Relaxed structures: Rh2Al5

In Rh2Al5, one Al atom in 20 (next to 6 Al and 6 Rh) was replaced by Ga, Ge or Cd. All runs used one cell of 28 atoms, in which the atoms and the lattice relaxed.

Rh2Al5 (P63/mmc), relaxed in r2SCAN (our DFT code):
{"group": "P6_3/mmc", "cell": {"a": 7.897, "c": 7.839}, "sites": [["Al", "2a", 0, 0, 0], ["Al", "6h", 0.0563, 0.5282, 0.75], ["Al", "12k", 0.192, 0.384, 0.0596], ["Rh", "2c", "1/3", "2/3", 0.25], ["Rh", "6h", 0.1297, 0.2593, 0.75]]}

Rh2Al5 (P63/mmc), relaxed in mBEEF (VASP):
{"group": "P6_3/mmc", "cell": {"a": 7.876, "c": 7.777}, "sites": [["Al", "2a", 0, 0, 0], ["Al", "6h", 0.0607, 0.5303, 0.25], ["Al", "12k", 0.193, 0.3861, 0.5591], ["Rh", "2d", "1/3", "2/3", 0.75], ["Rh", "6h", 0.1291, 0.2583, 0.25]]}

Rh2Al5 (P63/mmc), relaxed in HSE06 (our DFT code):
{"group": "P6_3/mmc", "cell": {"a": 7.877, "c": 7.831}, "sites": [["Al", "2a", 0, 0, 0], ["Al", "6h", 0.06, 0.53, 0.75], ["Al", "12k", 0.1926, 0.3852, 0.0594], ["Rh", "2c", "1/3", "2/3", 0.25], ["Rh", "6h", 0.1298, 0.2597, 0.75]]}

Ga substituting for Al (next to 6 Al and 6 Rh) in Rh2Al5 (P63/mmc), 1 in 20, relaxed in r2SCAN (our DFT code):
{"group": "P-3m1", "cell": {"a": 7.9, "c": 7.84}, "sites": [["Al", "1b", 0, 0, 0.5], ["Al", "6i", 0.0556, 0.5278, 0.2495], ["Al", "6i", 0.1921, 0.3842, 0.5593], ["Al", "6i", 0.1922, 0.3844, 0.9409], ["Ga", "1a", 0, 0, 0], ["Rh", "2d", "1/3", "2/3", 0.7498], ["Rh", "6i", 0.1302, 0.2605, 0.2508]]}

Ga substituting for Al (next to 6 Al and 6 Rh) in Rh2Al5 (P63/mmc), 1 in 20, relaxed in PBEsol (Quantum ESPRESSO):
{"group": "P-3m1", "cell": {"a": 7.885, "c": 7.82}, "sites": [["Al", "1b", 0, 0, 0.5], ["Al", "6i", 0.0579, 0.5289, 0.7504], ["Al", "6i", 0.1925, 0.3851, 0.4414], ["Al", "6i", 0.1927, 0.3854, 0.0583], ["Ga", "1a", 0, 0, 0], ["Rh", "2d", "1/3", "2/3", 0.2502], ["Rh", "6i", 0.1296, 0.2591, 0.7492]]}

Ga substituting for Al (next to 6 Al and 6 Rh) in Rh2Al5 (P63/mmc), 1 in 20, relaxed in mBEEF (VASP):
{"group": "P-3m1", "cell": {"a": 7.875, "c": 7.786}, "sites": [["Al", "1b", 0, 0, 0.5], ["Al", "6i", 0.0601, 0.53, 0.7504], ["Al", "6i", 0.1931, 0.3861, 0.0587], ["Al", "6i", 0.1932, 0.3864, 0.4411], ["Ga", "1a", 0, 0, 0], ["Rh", "2d", "1/3", "2/3", 0.2499], ["Rh", "6i", 0.1298, 0.2597, 0.7489]]}

Ga substituting for Al (next to 6 Al and 6 Rh) in Rh2Al5 (P63/mmc), 1 in 20, relaxed in HSE06 (our DFT code):
{"group": "P-3m1", "cell": {"a": 7.881, "c": 7.833}, "sites": [["Al", "1b", 0, 0, 0.5], ["Al", "6i", 0.0593, 0.5296, 0.7503], ["Al", "6i", 0.1926, 0.3853, 0.4409], ["Al", "6i", 0.193, 0.386, 0.0586], ["Ga", "1a", 0, 0, 0], ["Rh", "2d", "1/3", "2/3", 0.2503], ["Rh", "6i", 0.1304, 0.2609, 0.7491]]}

Ge substituting for Al (next to 6 Al and 6 Rh) in Rh2Al5 (P63/mmc), 1 in 20, relaxed in r2SCAN (our DFT code):
{"group": "P-3m1", "cell": {"a": 7.908, "c": 7.825}, "sites": [["Al", "1b", 0, 0, 0.5], ["Al", "6i", 0.0534, 0.5267, 0.7494], ["Al", "6i", 0.1924, 0.3848, 0.4425], ["Al", "6i", 0.194, 0.3881, 0.0576], ["Ge", "1a", 0, 0, 0], ["Rh", "2d", "1/3", "2/3", 0.2514], ["Rh", "6i", 0.1296, 0.2591, 0.7511]]}

Ge substituting for Al (next to 6 Al and 6 Rh) in Rh2Al5 (P63/mmc), 1 in 20, relaxed in PBEsol (Quantum ESPRESSO):
{"group": "P-3m1", "cell": {"a": 7.891, "c": 7.812}, "sites": [["Al", "1b", 0, 0, 0.5], ["Al", "6i", 0.0559, 0.5279, 0.7492], ["Al", "6i", 0.1929, 0.3857, 0.4433], ["Al", "6i", 0.1947, 0.3894, 0.0567], ["Ge", "1a", 0, 0, 0], ["Rh", "2d", "1/3", "2/3", 0.2516], ["Rh", "6i", 0.1288, 0.2576, 0.7513]]}

Ge substituting for Al (next to 6 Al and 6 Rh) in Rh2Al5 (P63/mmc), 1 in 20, relaxed in mBEEF (VASP):
{"group": "P-3m1", "cell": {"a": 7.885, "c": 7.77}, "sites": [["Al", "1b", 0, 0, 0.5], ["Al", "6i", 0.0581, 0.5291, 0.7493], ["Al", "6i", 0.1935, 0.3871, 0.4431], ["Al", "6i", 0.1947, 0.3894, 0.0574], ["Ge", "1a", 0, 0, 0], ["Rh", "2d", "1/3", "2/3", 0.2512], ["Rh", "6i", 0.129, 0.2579, 0.7514]]}

Ge substituting for Al (next to 6 Al and 6 Rh) in Rh2Al5 (P63/mmc), 1 in 20, relaxed in HSE06 (our DFT code):
{"group": "P-3m1", "cell": {"a": 7.887, "c": 7.816}, "sites": [["Al", "1b", 0, 0, 0.5], ["Al", "6i", 0.0567, 0.5283, 0.2506], ["Al", "6i", 0.1931, 0.3861, 0.557], ["Al", "6i", 0.1948, 0.3895, 0.9428], ["Ge", "1a", 0, 0, 0], ["Rh", "2d", "1/3", "2/3", 0.7485], ["Rh", "6i", 0.1295, 0.2591, 0.2486]]}

Cd substituting for Al (next to 6 Al and 6 Rh) in Rh2Al5 (P63/mmc), 1 in 20, relaxed in r2SCAN (our DFT code):
{"group": "P-3m1", "cell": {"a": 7.949, "c": 7.892}, "sites": [["Al", "1b", 0, 0, 0.5], ["Al", "6i", 0.0557, 0.5278, 0.7498], ["Al", "6i", 0.1912, 0.3823, 0.4374], ["Al", "6i", 0.195, 0.3899, 0.0558], ["Cd", "1a", 0, 0, 0], ["Rh", "2d", "1/3", "2/3", 0.2509], ["Rh", "6i", 0.1339, 0.2678, 0.7423]]}

Cd substituting for Al (next to 6 Al and 6 Rh) in Rh2Al5 (P63/mmc), 1 in 20, relaxed in PBEsol (Quantum ESPRESSO):
{"group": "P-3m1", "cell": {"a": 7.929, "c": 7.874}, "sites": [["Al", "1b", 0, 0, 0.5], ["Al", "6i", 0.0579, 0.5289, 0.2511], ["Al", "6i", 0.1919, 0.3839, 0.5616], ["Al", "6i", 0.1954, 0.3908, 0.9454], ["Cd", "1a", 0, 0, 0], ["Rh", "2d", "1/3", "2/3", 0.7496], ["Rh", "6i", 0.1329, 0.2659, 0.2577]]}

Cd substituting for Al (next to 6 Al and 6 Rh) in Rh2Al5 (P63/mmc), 1 in 20, relaxed in mBEEF (VASP):
{"group": "P-3m1", "cell": {"a": 7.927, "c": 7.837}, "sites": [["Al", "1b", 0, 0, 0.5], ["Al", "6i", 0.0601, 0.53, 0.2514], ["Al", "6i", 0.1925, 0.3851, 0.5623], ["Al", "6i", 0.1956, 0.3911, 0.9449], ["Cd", "1a", 0, 0, 0], ["Rh", "2d", "1/3", "2/3", 0.7501], ["Rh", "6i", 0.1334, 0.2668, 0.2587]]}

Cd substituting for Al (next to 6 Al and 6 Rh) in Rh2Al5 (P63/mmc), 1 in 20, relaxed in HSE06 (our DFT code):
{"group": "P-3m1", "cell": {"a": 7.924, "c": 7.896}, "sites": [["Al", "1b", 0, 0, 0.5], ["Al", "6i", 0.0597, 0.5299, 0.2517], ["Al", "6i", 0.1918, 0.3837, 0.5622], ["Al", "6i", 0.1957, 0.3913, 0.9449], ["Cd", "1a", 0, 0, 0], ["Rh", "2d", "1/3", "2/3", 0.7495], ["Rh", "6i", 0.1341, 0.2682, 0.2582]]}
